Computed properties of Rb4BeP2 (R-3m)

The starting structure is a calculated one, made by putting other elements into a structure from the Materials Project or the Crystallography Open Database and relaxing it with the learned potential PET-OMat.

Method
We optimised the atoms and lattice with plane-wave r2SCAN in VASP, keeping the symmetry. We then ran the hybrid HSE06 (Quantum ESPRESSO) on the result.

Computing times, on virtual CPUs of a shared AMD EPYC server
Method | k-points | One run
r2SCAN (VASP) | 5×5×5 | not given
revTPSS (VASP) | 5×5×5 | not given
TASK (GPAW) | 5×5×5 | 7.4 min on 2 CPUs
HSE06 (Quantum ESPRESSO) | 3×3×3 | not given
DSH (VASP) | 3×3×3 | not given
One run is the wall time to compute the 7-atom cell from scratch, at fixed geometry with those k-points, plus any analysis of its bands, orbitals and charges, which differs between methods. One run of DSH (VASP) leaves out the run for its permittivity.

The formation energy's elemental references include orthorhombic P. For the thermal conductivity, force constants were fitted to randomly displaced supercells, with k-meshes of their own, for the phonons' Boltzmann equation with three-phonon, four-phonon and isotope scattering. The crystal is perfect, ordered and at its 0 K volume, and conduction and scattering by electrons are left out. With r2SCAN or PBEsol, half of about 90 measured crystals came within a fifth and nine in ten within a factor of 2, not counting the softest and most anharmonic, for which no value is given. Heat that tunnels between modes is added, by Wigner's formula. Where no program gave Born charges under r2SCAN, PBEsol's were used, which in eleven tests changed a value by up to 4%. Where vibrations are sensitive to thermal motion, as here, PBEsol has typically come out a sixth too low. A learned potential lacks long-range dipole forces, and is typically 10 to 25% from DFT.

Structure
The crystal is trigonal (R-3m). Its primitive cell in POSCAR format:
Rb4BeP2
1.0
2.9137 5.0467 0
-2.9137 5.0467 0
0 -3.3645 8.6312
Be P Rb
1 2 4
Direct
0 0 0
0.0767 0.0767 0.23
0.9233 0.9233 0.77
0.2085 0.2085 0.6254
0.7915 0.7915 0.3746
0.3728 0.3728 0.1185
0.6272 0.6272 0.8815

Properties
Band gap (eV): r2SCAN gives 1.30, HSE06 gives 1.55
Formation energy (eV/atom): r2SCAN gives −0.487
Volume per atom (Å³): r2SCAN gives 36.26
Mean lattice thermal conductivity at 300 K (W/(m K)): r2SCAN gives 0.912

In r2SCAN the gap is indirect; the valence edge is mainly P p; the conduction edge is mainly P s and Rb s. TASK in the program GPAW disagrees on the band gap, giving 3.20 eV. The hybrid DSH in the program VASP disagrees on the band gap, giving 2.29 eV.

Stability
At 0 K, r2SCAN finds no imaginary vibration at the zone centre.